Relaxed structures: TaSiC2

In TaSiC2, every Si atom was replaced by V or Ge. Each began in the structure of TaSiC2, and the atoms and the lattice relaxed within its symmetry.

TaGeC2 (P63mc), held on the lattice of TaSiC2, relaxed in LDA:
{"group": "P6_3mc", "cell": {"a": 3.18, "c": 10.903}, "sites": [["C", "2a", 0, 0, 0.493], ["C", "2b", "1/3", "2/3", 0.2583], ["Ge", "2b", "1/3", "2/3", 0.4405], ["Ta", "2a", 0, 0, 0.1842]]}
